Trigonal Co3CuNi2 from first principles

Co3CuNi2 was derived from Co3PtNi2 (P3m1; itself made from Ni by substitution) by replacing Pt by Cu.

Structure relaxed by PBEsol in the program VASP. Also run on that structure: r2SCAN (VASP). Relaxed separately: the machine-learned potential MACE-MPA-0.

Computing times, on virtual CPUs of a shared Intel Xeon server
Method | k-points | One run
PBEsol (VASP) | 18×18×3 | not given
r2SCAN (VASP) | 18×18×3 | not given
MACE-MPA-0 | n/a | under 1 s on 1 CPU
PBEsol+DMFT (w2dynamics) | 24×24×4 | 17 min on 16 CPUs
One run is the wall time to compute the 6-atom cell from scratch, at fixed geometry with those k-points, plus any analysis of its bands, orbitals and charges, which differs between methods. DMFT's k-points and times are for primitive cells, which can have fewer atoms, and one run covers its bands and all the iterations of its loop.

The density of states is a broadened average over interpolated bands, and can be 20% or more from the value at the Fermi level itself. The spins were started parallel, and another order may lie lower.

Trigonal, P3m1 (No. 156), with a = 2.453 Å, c = 12.126 Å
Co 1c (2/3, 1/3, 0.3283), 1b (1/3, 2/3, 0.6732), 1c (2/3, 1/3, 0.8332)
Ni 1a (0, 0, 0.9989), 1b (1/3, 2/3, 0.1660)
Cu 1a (0, 0, 0.5003)

Property | Method and value
Formation energy (eV/atom) | PBEsol gives 0.041, MACE-MPA-0 gives 0.033
Spin moment per atom (μB) | PBEsol gives 0.99, r2SCAN gives 1.11
Volume per atom (Å³) | PBEsol gives 10.53, MACE-MPA-0 gives 11.09
Bulk modulus (GPa) | MACE-MPA-0 gives 197
Density of states at E_F (states/eV per atom) | PBEsol gives 1.00, r2SCAN gives 0.83

It has no band gap in PBEsol, and the states at the Fermi level are mainly Co d and Ni d. Dynamical mean-field theory (PBEsol+DMFT in w2dynamics; U = 7.3 eV and J = 0.88 eV on Co d; U = 8.5 eV and J = 0.93 eV on Ni d) describes the paramagnet at 600 K. Such results depend on U and J. The paramagnet is a Fermi liquid. It has a mass enhancement of 2.2 and unscreened d moments of up to 0.9 μB.

At 0 K, MACE-MPA-0 finds no imaginary vibration at the zone centre. In PBEsol it is unstable against its elements.